Computed properties of Co2AgCu2In (P-6m2)

Co2AgCu2In was derived from Ni2AgCu2In (P-6m2; itself made from Ni2In by substitution) by replacing Ni by Co.

How was it computed?
Structure relaxed by r2SCAN in the program VASP. Also run on that structure: PBEsol+SOC (VASP). Relaxed separately: PBEsol (GPAW) and the machine-learned potential SevenNet-l3i5.

Computing times, on virtual CPUs of a shared AMD EPYC server
Method | k-points | One run
r2SCAN (VASP) | 9×9×7 | not given
PBEsol (GPAW) | 9×9×7 | 2.2 min on 6 CPUs
PBEsol+SOC (VASP) | 9×9×7 | not given
SevenNet-l3i5 | n/a | under 1 s on 1 CPU
PBEsol+DMFT (w2dynamics) | 14×14×10 | not given
One run is the wall time to compute the 6-atom cell from scratch, at fixed geometry with those k-points, plus any analysis of its bands, orbitals and charges, which differs between methods. DMFT's k-points and times are for primitive cells, which can have fewer atoms, and one run covers its bands and all the iterations of its loop.

A machine-learned potential finds that this structure, once disturbed, distorts and gains at least 66 meV per atom. r2SCAN tends to overstate a metal's moments. Optical values are for the mean permittivity over polarisations, from direct transitions, broadened by 0.1 eV or more, and lack excitons, local fields and phonons. They have a k-mesh of their own (14×14×12), which can leave them a few per cent off. Free electrons have Gaussian fillings of 0.2 eV here, and an assumed damping of 0.1 eV. In tests on known metals, the reflectance of orange or red light was typically 5 points off, but up to 30 in coloured ones such as copper and gold. In tests on known crystals, the index and extinction at 193 nm were typically 0.1 off, and at times 0.6. The density of states is a broadened average over interpolated bands, and can be 20% or more from the value at the Fermi level itself. The spins were started parallel, and another order may lie lower.

Where are the atoms?
The crystal is hexagonal (P-6m2). Its primitive cell in extended XYZ format, in Å:
6
Lattice="4.3449 0 0 -2.1724 3.7628 0 0 0 5.1586" pbc="T T T"
Co 0 0 1.315
Co 0 0 3.844
Cu 2.172 1.254 2.579
Cu 0 2.509 0
Ag 2.172 1.254 0
In 0 2.509 2.579

What is known of its stability?
At 0 K, SevenNet-l3i5 finds it unstable against strain. In r2SCAN it is unstable against its elements.

What does the calculation predict?
Property | r2SCAN | PBEsol | PBEsol+SOC | SevenNet-l3i5
Formation energy (eV/atom) | 0.323 | 0.314 | n/a | 0.255
Spin moment per atom (μB) | 0.55 | 0.44 | 0.46 | n/a
Volume per atom (Å³) | 14.06 | 13.57 | n/a | 14.29
Reflectance at 589 nm (%) | 58.4 | 55.2 | n/a | n/a
Refractive index at 589 nm | 1.98 | 2.20 | n/a | n/a
Extinction coefficient at 193 nm | 1.90 | 2.00 | n/a | n/a
Density of states at E_F (states/eV per atom) | 1.10 | 1.21 | 1.20 | n/a

It has no band gap in r2SCAN, and the states at the Fermi level are mainly Co d. Dynamical mean-field theory (PBEsol+DMFT in w2dynamics; U = 7.3 eV and J = 0.88 eV on Co d) describes the paramagnet at 600 K. Such results depend on U and J. The paramagnet is a metal whose quasiparticles are damped, so its mass enhancement is rough. It has a mass enhancement of 3.7 and unscreened d moments of up to 1.3 μB.